GeSbF5 (P1)

The starting structure is a calculated one from the Alexandria database (agm005735182).

How was it computed?
We optimised the atoms and lattice with plane-wave rev-vdW-DF2 in Quantum ESPRESSO. We then ran the hybrid HSE06 (VASP), r2SCAN+rVV10 (VASP) and the hybrid HSEsol (VASP) on the result.

Computing times, on virtual CPUs of a shared Intel Xeon server
Method | k-points | One run
rev-vdW-DF2 (Quantum ESPRESSO) | 5×4×5 | 3.7 min on 16 CPUs
r2SCAN+rVV10 (VASP) | 5×4×5 | not given
OFR2 (VASP) | 5×4×5 | not given
HSEsol (VASP) | 3×3×3 | not given
HSE06 (VASP) | 3×2×3 | not given
HSE06+BSE (VASP) | 4×4×4 | not given
One run is the wall time to compute the 14-atom cell from scratch, at fixed geometry with those k-points, plus any analysis of its bands, orbitals and charges, which differs between methods. Semilocal runs correct the energies, forces and stresses of HSE06 (VASP) for a coarse k-mesh, and a single run's time leaves them out. The time of a method with +BSE in its name includes its semilocal bands and screening, but not the run whose gap it borrows.

Spin-orbit coupling is left out of the properties listed below, though the crystal holds Sb. HSEsol is HSE06's screened hybrid on PBEsol in place of PBE. The HSE06 k-mesh is coarse, which can put its gap about 0.05 eV off.

What does the calculation predict?
Property | Method and value
Band gap (eV) | rev-vdW-DF2 gives 4.39, HSE06 gives 5.58, r2SCAN+rVV10 gives 4.75, HSEsol gives 5.48
Formation energy (eV/atom) | rev-vdW-DF2 gives −2.248
Volume per atom (Å³) | rev-vdW-DF2 gives 15.98

In rev-vdW-DF2 the gap is nearly direct; the valence edge is mainly F p and Ge s; the conduction edge is mainly Ge p and Sb p. Excitons were added by the Bethe-Salpeter equation (HSE06+BSE, in VASP), on PBEsol bands moved rigidly to the gap of HSE06. In tests, such excitons' binding energies lay up to 35% above those of published calculations. The ions are held still. In a polar crystal their screening weakens the real binding, at times severalfold if it is well under 1 eV. The equation's k-mesh and limited bands can put its refractive index 5% off, or 10% near the absorption edge. HSE06's gap is often 1 to 3 eV too narrow in a wide-gap crystal, and about 1 eV in a thin film, which puts the excitons too low by as much, and an index up to 15% too high. In HSE06+BSE, the lowest direct exciton's binding energy is 1.10 eV, the lowest bright exciton's energy is 4.51 eV and the mean refractive index at 589 nm is 1.96. The binding energy counts from the smallest direct gap, and that exciton is bright.

Where are the atoms?
The crystal is triclinic (P1). Its primitive cell in POSCAR format:
GeSbF5
1.0
5.8694 -0.3171 0.2968
-2.7722 6.7822 0.2316
-1.1601 -2.698 5.5344
F Ge Sb
10 2 2
Direct
0.98 0.7528 0.789
0.0551 0.7803 0.3392
0.2781 0.3157 0.5156
0.369 0.1379 0.1042
0.4172 0.7353 0.681
0.5125 0.7996 0.2963
0.5618 0.4869 0.9631
0.8833 0.3582 0.1102
0.8327 0.3291 0.5139
0.0018 0.1204 0.7698
0.975 0.9847 0.0101
0.4306 0.953 0.5382
0.179 0.4595 0.7788
0.6893 0.4804 0.2858

Ge has 3 F at 1.84 to 2.03 Å; Sb has 5 F at 1.97 to 2.33 Å.